Relaxed structures: PtPdCd2

In PtPdCd2, every Cd atom was replaced by Mg, In or Hg. Each began in the structure of PtPdCd2, and the atoms and the lattice relaxed within its symmetry.

PtPdIn2 (C2/m), held on the lattice of PtPdCd2, relaxed in PBE (VASP):
{"group": "C2/m", "cell": {"a": 9.11, "b": 3.017, "c": 5.282, "beta": 100.79}, "sites": [["In", "4i", 0.2497, 0, 0.2499], ["Pd", "2c", 0, 0, 0.5], ["Pt", "2b", 0, 0.5, 0]]}
